SbCuTe2 (P21/m)

SbCuTe2 was modelled from NbCuTe2 (P21/m) by replacing Nb by Sb.

Method
VASP relaxed the cell in r2SCAN, with PBE PAW potentials (Cu, Sb, Te), a 500 eV cutoff, Gaussian smearing of 0.1 eV. That geometry also served for the hybrid HSE06 (VASP). A copy was also relaxed with PBEsol (VASP) and the machine-learned potential PET-OMat-S.

Computing times, on virtual CPUs of a shared Intel Xeon server
Method | k-points | One run
r2SCAN (VASP) | 6×10×5 | 4.6 min on 12 CPUs
PBEsol (VASP) | 6×10×5 | 3.1 min on 4 CPUs
HSE06 (VASP) | 3×6×3 | 14 min on 16 CPUs
PET-OMat-S | n/a | under 1 s on 1 CPU
One run is the wall time to compute the 8-atom cell from scratch, at fixed geometry with those k-points, plus any analysis of its bands, orbitals and charges, which differs between methods.

Spin-orbit coupling is left out of the properties listed below, though the crystal holds Sb and Te.

Structure
data_SbCuTe2
_symmetry_space_group_name_H-M 'P21/m'
_symmetry_Int_Tables_number 11
_cell_length_a 7.655
_cell_length_b 4.253
_cell_length_c 8.056
_cell_angle_alpha 90
_cell_angle_beta 112.83
_cell_angle_gamma 90
loop_
_atom_site_label
_atom_site_fract_x
_atom_site_fract_y
_atom_site_fract_z
Cu1 0.0677 0.75 0.094
Sb1 0.7236 0.25 0.4954
Te1 0.4649 0.75 0.2523
Te2 0.9838 0.25 0.244

Stability
At 0 K, PET-OMat-S finds no imaginary vibration in a supercell of 16 atoms.

Properties
Property | r2SCAN | HSE06 | PBEsol | PET-OMat-S
Band gap (eV) | 0.19 | 0.51 | 0.07 | n/a
Formation energy (eV/atom) | −0.069 | n/a | −0.035 | −0.068
Volume per atom (Å³) | 30.21 | n/a | 28.65 | 30.59
Bulk modulus (GPa) | n/a | n/a | n/a | 25

The r2SCAN gap is so narrow that the bands may be crossed or inverted.